Relaxed structures: ScN

One point defect at a time was put into ScN: N vacancy; Sc vacancy; O interstitial. The perfect cell has 32 atoms. Its lattice was held, and the atoms relaxed.

A neutral O interstitial in ScN (Fm-3m), 32-atom cell, relaxed in PBE (VASP):
{"group": "R3m", "cell": {"a": 12.779, "c": 7.826}, "sites": [["N", "3a", 0, 0, 0.2965], ["N", "9b", 0.0875, 0.1751, 0.9037], ["N", "9b", 0.167, 0.3339, 0.578], ["N", "9b", 0.1677, 0.0838, 0.5842], ["N", "18c", 0.0003, 0.2494, 0.2455], ["O", "3a", 0, 0, 0.1143], ["Sc", "3a", 0, 0, 0.7512], ["Sc", "9b", 0.0008, 0.5004, 0.7475], ["Sc", "9b", 0.0854, 0.1709, 0.4217], ["Sc", "9b", 0.1795, 0.0897, 0.0797], ["Sc", "18c", 0.0849, 0.4173, 0.4152]]}
